Relaxed structures: Mg5TeSe4

Biaxial strain was applied to Mg5TeSe4 in the (100) plane. Positive strain is tensile. Indices refer to the conventional cell of the ordered crystal (Immm). On the cubic axes of the simpler crystal in which Te and Se aren't told apart, (100) is of the type {110}. The atoms and the rest of the lattice relaxed, so that the only stress is the imposed one.

Mg5TeSe4 (Immm), relaxed in HSE06 (VASP):
{"group": "Immm", "cell": {"a": 3.922, "b": 5.566, "c": 19.652}, "sites": [["Mg", "2a", 0, 0, 0], ["Mg", "4i", 0, 0, 0.1973], ["Mg", "4i", 0, 0, 0.3902], ["Se", "4j", 0, 0.5, 0.2037], ["Se", "4j", 0, 0.5, 0.398], ["Te", "2d", 0, 0.5, 0]]}

Mg5TeSe4 (Immm), -1% biaxial strain in the (100) plane, relaxed in HSE06 (VASP):
{"group": "Immm", "cell": {"a": 3.944, "b": 5.511, "c": 19.455}, "sites": [["Mg", "2a", 0, 0, 0], ["Mg", "4i", 0, 0, 0.1972], ["Mg", "4i", 0, 0, 0.3902], ["Se", "4j", 0, 0.5, 0.2038], ["Se", "4j", 0, 0.5, 0.3982], ["Te", "2d", 0, 0.5, 0]]}

Mg5TeSe4 (Immm), -1% biaxial strain in the (100) plane, relaxed in PBEsol (VASP):
{"group": "Immm", "cell": {"a": 3.94, "b": 5.499, "c": 19.414}, "sites": [["Mg", "2a", 0, 0, 0], ["Mg", "4i", 0, 0, 0.1971], ["Mg", "4i", 0, 0, 0.3902], ["Se", "4j", 0, 0.5, 0.2041], ["Se", "4j", 0, 0.5, 0.3985], ["Te", "2d", 0, 0.5, 0]]}

Mg5TeSe4 (Immm), -1% biaxial strain in the (100) plane, relaxed in r2SCAN (VASP):
{"group": "Immm", "cell": {"a": 3.952, "b": 5.522, "c": 19.494}, "sites": [["Mg", "2a", 0, 0, 0], ["Mg", "4i", 0, 0, 0.1974], ["Mg", "4i", 0, 0, 0.3903], ["Se", "4j", 0, 0.5, 0.2036], ["Se", "4j", 0, 0.5, 0.398], ["Te", "2d", 0, 0.5, 0]]}

Mg5TeSe4 (Immm), +1% biaxial strain in the (100) plane, relaxed in HSE06 (VASP):
{"group": "Immm", "cell": {"a": 3.901, "b": 5.622, "c": 19.848}, "sites": [["Mg", "2a", 0, 0, 0], ["Mg", "4i", 0, 0, 0.1973], ["Mg", "4i", 0, 0, 0.3901], ["Se", "4j", 0, 0.5, 0.2037], ["Se", "4j", 0, 0.5, 0.3979], ["Te", "2d", 0, 0.5, 0]]}

Mg5TeSe4 (Immm), +1% biaxial strain in the (100) plane, relaxed in PBEsol (VASP):
{"group": "Immm", "cell": {"a": 3.895, "b": 5.611, "c": 19.806}, "sites": [["Mg", "2a", 0, 0, 0], ["Mg", "4i", 0, 0, 0.1973], ["Mg", "4i", 0, 0, 0.3902], ["Se", "4j", 0, 0.5, 0.204], ["Se", "4j", 0, 0.5, 0.3983], ["Te", "2d", 0, 0.5, 0]]}

Mg5TeSe4 (Immm), +1% biaxial strain in the (100) plane, relaxed in r2SCAN (VASP):
{"group": "Immm", "cell": {"a": 3.91, "b": 5.634, "c": 19.887}, "sites": [["Mg", "2a", 0, 0, 0], ["Mg", "4i", 0, 0, 0.1975], ["Mg", "4i", 0, 0, 0.3902], ["Se", "4j", 0, 0.5, 0.2035], ["Se", "4j", 0, 0.5, 0.3977], ["Te", "2d", 0, 0.5, 0]]}

Mg5TeSe4 (Immm), +2% biaxial strain in the (100) plane, relaxed in HSE06 (VASP):
{"group": "Immm", "cell": {"a": 3.882, "b": 5.678, "c": 20.045}, "sites": [["Mg", "2a", 0, 0, 0], ["Mg", "4i", 0, 0, 0.1974], ["Mg", "4i", 0, 0, 0.3901], ["Se", "4j", 0, 0.5, 0.2036], ["Se", "4j", 0, 0.5, 0.3978], ["Te", "2d", 0, 0.5, 0]]}

Mg5TeSe4 (Immm), +2% biaxial strain in the (100) plane, relaxed in PBEsol (VASP):
{"group": "Immm", "cell": {"a": 3.875, "b": 5.666, "c": 20.002}, "sites": [["Mg", "2a", 0, 0, 0], ["Mg", "4i", 0, 0, 0.1974], ["Mg", "4i", 0, 0, 0.3902], ["Se", "4j", 0, 0.5, 0.2039], ["Se", "4j", 0, 0.5, 0.3981], ["Te", "2d", 0, 0.5, 0]]}

Mg5TeSe4 (Immm), +2% biaxial strain in the (100) plane, relaxed in r2SCAN (VASP):
{"group": "Immm", "cell": {"a": 3.892, "b": 5.689, "c": 20.084}, "sites": [["Mg", "2a", 0, 0, 0], ["Mg", "4i", 0, 0, 0.1975], ["Mg", "4i", 0, 0, 0.3901], ["Se", "4j", 0, 0.5, 0.2035], ["Se", "4j", 0, 0.5, 0.3976], ["Te", "2d", 0, 0.5, 0]]}

Mg5TeSe4 (Immm), +2% biaxial strain in the (100) plane, other dimensions held, relaxed in HSE06 (VASP):
{"group": "Immm", "cell": {"a": 3.922, "b": 5.678, "c": 20.045}, "sites": [["Mg", "2a", 0, 0, 0], ["Mg", "4i", 0, 0, 0.1973], ["Mg", "4i", 0, 0, 0.39], ["Se", "4j", 0, 0.5, 0.2036], ["Se", "4j", 0, 0.5, 0.3977], ["Te", "2d", 0, 0.5, 0]]}

Mg5TeSe4 (Immm), +2% biaxial strain in the (100) plane, other dimensions held, relaxed in PBEsol (VASP):
{"group": "Immm", "cell": {"a": 3.917, "b": 5.666, "c": 20.002}, "sites": [["Mg", "2a", 0, 0, 0], ["Mg", "4i", 0, 0, 0.1973], ["Mg", "4i", 0, 0, 0.3901], ["Se", "4j", 0, 0.5, 0.2038], ["Se", "4j", 0, 0.5, 0.398], ["Te", "2d", 0, 0.5, 0]]}

Mg5TeSe4 (Immm), +2% biaxial strain in the (100) plane, other dimensions held, relaxed in r2SCAN (VASP):
{"group": "Immm", "cell": {"a": 3.93, "b": 5.689, "c": 20.084}, "sites": [["Mg", "2a", 0, 0, 0], ["Mg", "4i", 0, 0, 0.1975], ["Mg", "4i", 0, 0, 0.3901], ["Se", "4j", 0, 0.5, 0.2034], ["Se", "4j", 0, 0.5, 0.3975], ["Te", "2d", 0, 0.5, 0]]}
